Relaxed structures: NiCdO4

Hydrostatic pressure was applied to NiCdO4. The atoms and the lattice relaxed at each pressure.

NiCdO4 (Amm2), spin-polarized, unstable to distortion according to a learned potential, relaxed in PBE+D3(BJ) (VASP):
{"group": "Amm2", "cell": {"a": 3.693, "b": 3.052, "c": 11.494}, "sites": [["Cd", "2b", 0.5, 0, 0.142], ["Ni", "2a", 0, 0, 0.8473], ["O", "2a", 0, 0, 0.2435], ["O", "2a", 0, 0, 0.4553], ["O", "2b", 0.5, 0, 0.5027], ["O", "2b", 0.5, 0, 0.8091]]}

NiCdO4 (Amm2), spin-polarized, unstable to distortion according to a learned potential, relaxed in vdW-DF-C09 (SIESTA):
{"group": "Amm2", "cell": {"a": 3.693, "b": 3.005, "c": 11.279}, "sites": [["Cd", "2b", 0.5, 0, 0.1421], ["Ni", "2a", 0, 0, 0.8481], ["O", "2a", 0, 0, 0.2424], ["O", "2a", 0, 0, 0.4574], ["O", "2b", 0.5, 0, 0.5006], ["O", "2b", 0.5, 0, 0.8094]]}

NiCdO4 (Amm2), at 5 GPa, spin-polarized, relaxed in PBE+D3(BJ) (VASP):
{"group": "Amm2", "cell": {"a": 3.674, "b": 3.01, "c": 11.319}, "sites": [["Cd", "2b", 0.5, 0, 0.1415], ["Ni", "2a", 0, 0, 0.848], ["O", "2a", 0, 0, 0.2428], ["O", "2a", 0, 0, 0.457], ["O", "2b", 0.5, 0, 0.5012], ["O", "2b", 0.5, 0, 0.8096]]}

NiCdO4 (Amm2), at 5 GPa, spin-polarized, relaxed in vdW-DF-C09 (SIESTA):
{"group": "Amm2", "cell": {"a": 3.68, "b": 2.967, "c": 11.108}, "sites": [["Cd", "2b", 0.5, 0, 0.1415], ["Ni", "2a", 0, 0, 0.8487], ["O", "2a", 0, 0, 0.2416], ["O", "2a", 0, 0, 0.4592], ["O", "2b", 0.5, 0, 0.499], ["O", "2b", 0.5, 0, 0.8099]]}

NiCdO4 (Amm2), at 10 GPa, spin-polarized, relaxed in PBE+D3(BJ) (VASP):
{"group": "Amm2", "cell": {"a": 3.659, "b": 2.973, "c": 11.166}, "sites": [["Cd", "2b", 0.5, 0, 0.141], ["Ni", "2a", 0, 0, 0.8486], ["O", "2a", 0, 0, 0.2421], ["O", "2a", 0, 0, 0.4586], ["O", "2b", 0.5, 0, 0.4998], ["O", "2b", 0.5, 0, 0.8099]]}

NiCdO4 (Amm2), at 10 GPa, spin-polarized, relaxed in vdW-DF-C09 (SIESTA):
{"group": "Amm2", "cell": {"a": 3.671, "b": 2.933, "c": 10.951}, "sites": [["Cd", "2b", 0.5, 0, 0.1409], ["Ni", "2a", 0, 0, 0.8494], ["O", "2a", 0, 0, 0.2408], ["O", "2a", 0, 0, 0.4611], ["O", "2b", 0.5, 0, 0.4974], ["O", "2b", 0.5, 0, 0.8104]]}

NiCdO4 (Amm2), at 15 GPa, spin-polarized, relaxed in PBE+D3(BJ) (VASP) (doubtful):
{"group": "Amm2", "cell": {"a": 3.648, "b": 2.94, "c": 11.021}, "sites": [["Cd", "2b", 0.5, 0, 0.1406], ["Ni", "2a", 0, 0, 0.8491], ["O", "2a", 0, 0, 0.2414], ["O", "2a", 0, 0, 0.4601], ["O", "2b", 0.5, 0, 0.4985], ["O", "2b", 0.5, 0, 0.8103]]}

NiCdO4 (Amm2), at 15 GPa, spin-polarized, relaxed in vdW-DF-C09 (SIESTA):
{"group": "Amm2", "cell": {"a": 3.669, "b": 2.903, "c": 10.787}, "sites": [["Cd", "2b", 0.5, 0, 0.1403], ["Ni", "2a", 0, 0, 0.8499], ["O", "2a", 0, 0, 0.2399], ["O", "2a", 0, 0, 0.4632], ["O", "2b", 0.5, 0, 0.4958], ["O", "2b", 0.5, 0, 0.8109]]}
